Computed properties of Zr2PdN (R3m)

Zr2PdN was built from Ti2PdN (R3m) by replacing Ti by Zr.

How was it computed?
r2SCAN: meta-GGA DFT (our DFT code), gave the structure
HSE06: hybrid DFT (our DFT code), relaxed for itself

Computing times, on virtual CPUs of a shared AMD EPYC server
Method | k-points | One run
r2SCAN (our DFT code) | 13×13×13 | 64 s on 1 CPU
r2SCAN+rVV10 (VASP) | 13×13×13 | not given
OFR2 (VASP) | 13×13×13 | not given
HSE06 (our DFT code) | 11×11×11 | 42 s on 8 CPUs
One run is the wall time to compute the 4-atom cell from scratch, at fixed geometry with those k-points, plus any analysis of its bands, orbitals and charges, which differs between methods.

The plasma energy is the unscreened one, from the bands' slopes on the Fermi surface, which was sampled on a fine grid of its own, and not on the k-mesh. It is not the plasmon's energy, which is shifted by transitions between bands. Among metals that have been measured, Drude fits to optical data mostly come within 10% of such values for simple and noble metals. They are up to about 40% lower for transition metals and their compounds, and lower still for strongly correlated ones. The mean over directions is a root mean square, and can be far from the value in any one direction: here the values in the basal plane and along c differ by a factor of up to 2.0. The resistivity is only the part that phonons cause in a perfect, ordered crystal, by the Boltzmann equation with harmonic phonons and no thermal expansion. In tests, half of 74 compounds measured 1.1 to 2 times r2SCAN's value, or 1.2 to 2.1 times PBEsol's, in part from their defects. A quarter measured more, carbides often several times as much, and a few about a third less than was computed. With a mean free path under about 3 nm a real metal's resistivity begins to saturate. That is left out, and may be why PBEsol puts titanium's and vanadium's about 25% high. Vanadium's is 60% high in r2SCAN, which makes its coupling too strong. The mean over directions is the inverse of the mean conductivity, and is near a polycrystal's value. HSE06 tends to make a metal's bands too wide and its moments too large, so a GGA is often nearer to measurement.

Where are the atoms?
The crystal is trigonal, R3m (No. 160, hexagonal axes), with a = 3.228 Å, c = 20.835 Å. Its sites are N 3a (0, 0, 0.6109); Zr 3a (0, 0, 0.0032), 3a (0, 0, 0.2130); Pd 3a (0, 0, 0.4418).

What does the calculation predict?
Property | r2SCAN | HSE06
Formation energy (eV/atom) | −1.168 | −1.186
Volume per atom (Å³) | 15.67 | 15.53
Resistivity from phonons at 300 K (mean over directions), in μΩ cm | 67.8 | n/a
Drude plasma energy (mean over directions), in eV | 3.34 | n/a

It has no band gap in r2SCAN. It has none in HSE06 either. PBEsol in our DFT code disagrees on the resistivity from phonons at 300 K (mean over directions), giving 47.1 μΩ cm.

What is known of its stability?
At 0 K, r2SCAN finds no imaginary vibration in a supercell of 500 atoms.